Relaxed structures: GeO

In GeO, every O atom was replaced by S, Se or Te. Each began in the structure of GeO, and the atoms and the lattice relaxed within its symmetry.

GeO (Pmn21), relaxed in rVV10 (our DFT code):
{"group": "Pmn2_1", "cell": {"a": 3.074, "b": 4.575, "c": 4.734}, "sites": [["Ge", "2a", 0, 0.2318, 0.01], ["O", "2a", 0, 0.9901, 0.6684]]}

GeO (Pmn21), relaxed in LDA (VASP):
{"group": "Pmn2_1", "cell": {"a": 2.972, "b": 4.319, "c": 4.58}, "sites": [["Ge", "2a", 0, 0.247, 0.0123], ["O", "2a", 0, 0.9929, 0.6661]]}

GeO (Pmn21), relaxed in optB88-vdW (CP2K):
{"group": "Pmn2_1", "cell": {"a": 3.064, "b": 4.648, "c": 4.718}, "sites": [["Ge", "2a", 0, 0.2294, 0.0079], ["O", "2a", 0, 0.9861, 0.6705]]}

GeS (Pmn21), relaxed in rVV10 (our DFT code):
{"group": "Pmn2_1", "cell": {"a": 3.862, "b": 4.067, "c": 5.647}, "sites": [["Ge", "2a", 0, 0.2094, 0.0627], ["S", "2a", 0, 0.2033, 0.6157]]}

GeS (Pmn21), relaxed in optB88-vdW (CP2K):
{"group": "Pmn2_1", "cell": {"a": 3.846, "b": 4.076, "c": 5.631}, "sites": [["Ge", "2a", 0, 0.211, 0.0632], ["S", "2a", 0, 0.2002, 0.6152]]}

GeSe (Pmn21), relaxed in rVV10 (our DFT code):
{"group": "Pmn2_1", "cell": {"a": 4.046, "b": 4.133, "c": 5.876}, "sites": [["Ge", "2a", 0, 0.2875, 0.0636], ["Se", "2a", 0, 0.268, 0.6148]]}

GeSe (Pmn21), relaxed in r2SCAN+rVV10 (our DFT code):
{"group": "Pmn2_1", "cell": {"a": 3.943, "b": 4.077, "c": 5.724}, "sites": [["Ge", "2a", 0, 0.2938, 0.065], ["Se", "2a", 0, 0.2733, 0.6134]]}

GeSe (Pmn21), relaxed in optB88-vdW (CP2K):
{"group": "Pmn2_1", "cell": {"a": 4.035, "b": 4.133, "c": 5.856}, "sites": [["Ge", "2a", 0, 0.2881, 0.0644], ["Se", "2a", 0, 0.2688, 0.614]]}

GeTe (Pmn21), relaxed in rVV10 (our DFT code):
{"group": "Pmn2_1", "cell": {"a": 4.299, "b": 4.369, "c": 6.232}, "sites": [["Ge", "2a", 0, 0.2061, 0.1127], ["Te", "2a", 0, 0.2467, 0.5657]]}

GeTe (Pmn21), relaxed in r2SCAN+rVV10 (our DFT code):
{"group": "Pmn2_1", "cell": {"a": 4.202, "b": 4.265, "c": 6.043}, "sites": [["Ge", "2a", 0, 0.2057, 0.1104], ["Te", "2a", 0, 0.2483, 0.568]]}

GeTe (Pmn21), relaxed in optB88-vdW (CP2K):
{"group": "Pmn2_1", "cell": {"a": 4.294, "b": 4.392, "c": 6.232}, "sites": [["Ge", "2a", 0, 0.1998, 0.1125], ["Te", "2a", 0, 0.2472, 0.5659]]}
